Relaxed structures: TaCo4

In TaCo4, a fraction x of the Ta atoms was replaced by W. Every composition used one cell of 15 atoms with 3 of these sites, and the atoms and the lattice relaxed.

TaCo4 (I4/m), spin-polarized, relaxed in PBEsol (VASP):
{"group": "I4/m", "cell": {"a": 5.696, "c": 3.538}, "sites": [["Co", "8h", 0.0924, 0.312, 0.5], ["Ta", "2a", 0, 0, 0]]}

WCo4 (I4/m), spin-polarized, relaxed in PBEsol (VASP):
{"group": "I4/m", "cell": {"a": 5.627, "c": 3.511}, "sites": [["Co", "8h", 0.0966, 0.3071, 0.5], ["W", "2a", 0, 0, 0]]}
